Relaxed structures: Cd3ZnSe4

The Zn and Cd atoms of Cd3ZnSe4 were arranged in different patterns on the sites that they share. All patterns used one cell of 16 atoms with 8 of these sites, and the atoms and the lattice relaxed.

Cd3ZnSe4 (Pmc21), relaxed in r2SCAN (VASP):
{"group": "Pmc2_1", "cell": {"a": 8.528, "b": 7.363, "c": 6.937}, "sites": [["Cd", "2b", 0.5, 0.1667, 0.9984], ["Cd", "4c", 0.2381, 0.3318, 0.501], ["Se", "2a", 0, 0.1455, 0.3538], ["Se", "2b", 0.5, 0.1755, 0.3811], ["Se", "4c", 0.2342, 0.3244, 0.8843], ["Zn", "2a", 0, 0.1597, 0.9975]]}

Cd3ZnSe4 (Pmc21), relaxed in PBEsol (VASP):
{"group": "Pmc2_1", "cell": {"a": 8.463, "b": 7.312, "c": 6.889}, "sites": [["Cd", "2b", 0.5, 0.1666, 0.999], ["Cd", "4c", 0.2382, 0.3317, 0.501], ["Se", "2a", 0, 0.1456, 0.3543], ["Se", "2b", 0.5, 0.1751, 0.3811], ["Se", "4c", 0.2349, 0.3249, 0.8839], ["Zn", "2a", 0, 0.1609, 0.9973]]}

Cd3ZnSe4 (Pc), relaxed in PBEsol (VASP):
{"group": "Pc", "cell": {"a": 6.913, "b": 8.459, "c": 7.295, "beta": 90.02}, "sites": [["Cd", "2a", 0.5015, 0.1315, 0.5804], ["Cd", "2a", 0.9969, 0.3806, 0.4081], ["Cd", "2a", 0.9977, 0.1303, 0.9163], ["Se", "2a", 0.1202, 0.127, 0.5774], ["Se", "2a", 0.1478, 0.3768, 0.0792], ["Se", "2a", 0.6153, 0.389, 0.3999], ["Se", "2a", 0.617, 0.1379, 0.9272], ["Zn", "2a", 0.5022, 0.3805, 0.078]]}
